Computed properties of Nb4N3 (Cmmm)

This crystal was built from Ti4N3 (Cmmm) by replacing Ti by Nb.

Method
The geometry is from r2SCAN (VASP, 520 eV cutoff) under symmetry constraints. Single-point runs followed with the hybrid HSE06 (VASP). Values from PBEsol (VASP) and the machine-learned potential PET-MAD-S 1.6 follow a separate relaxation.

Computing times, on virtual CPUs of a shared AMD EPYC server
Method | k-points | One run
r2SCAN (VASP) | 7×7×12 | 3.8 min on 2 CPUs
PBEsol (VASP) | 7×7×12 | 3.4 min on 1 CPU
r2SCAN-L (VASP) | 7×7×12 | 3.2 min on 2 CPUs
HSE06 (VASP) | 6×6×10 | 52 min on 16 CPUs
PET-MAD-S 1.6 | n/a | under 1 s on 1 CPU
One run is the wall time to compute the 7-atom cell from scratch, at fixed geometry with those k-points, plus any analysis of its bands, orbitals and charges, which differs between methods. HSE06 (VASP) takes its exact exchange from every second k-point along each axis.

HSE06 tends to make a metal's bands too wide and its moments too large, so a GGA is often nearer to measurement. The density of states is a broadened average over interpolated bands, and can be 20% or more from the value at the Fermi level itself.

Structure
The crystal is orthorhombic (Cmmm). Its primitive cell in POSCAR format:
Nb4N3
1.0
3.1313 -4.35 0
3.1313 4.35 0
0 0 3.0557
N Nb
3 4
Direct
0.5 0.5 0.5
0 0.5 0
0.5 0 0
0.2406 0.2406 0
0.7594 0.7594 0
0.7596 0.2404 0.5
0.2404 0.7596 0.5

Stability
At 0 K, PET-MAD-S 1.6 finds no imaginary vibration in a supercell of 56 atoms.

Properties
Formation energy (eV/atom): r2SCAN gives −1.127, PBEsol gives −1.158, PET-MAD-S 1.6 gives −1.154
Volume per atom (Å³): r2SCAN gives 11.89, PBEsol gives 11.64, PET-MAD-S 1.6 gives 11.95
Bulk modulus (GPa): PET-MAD-S 1.6 gives 261
Density of states at E_F (states/eV per atom): r2SCAN gives 0.47, HSE06 gives 0.33, PBEsol gives 0.44

It has no band gap in r2SCAN, and the states at the Fermi level are mainly Nb d. It has none in HSE06 either.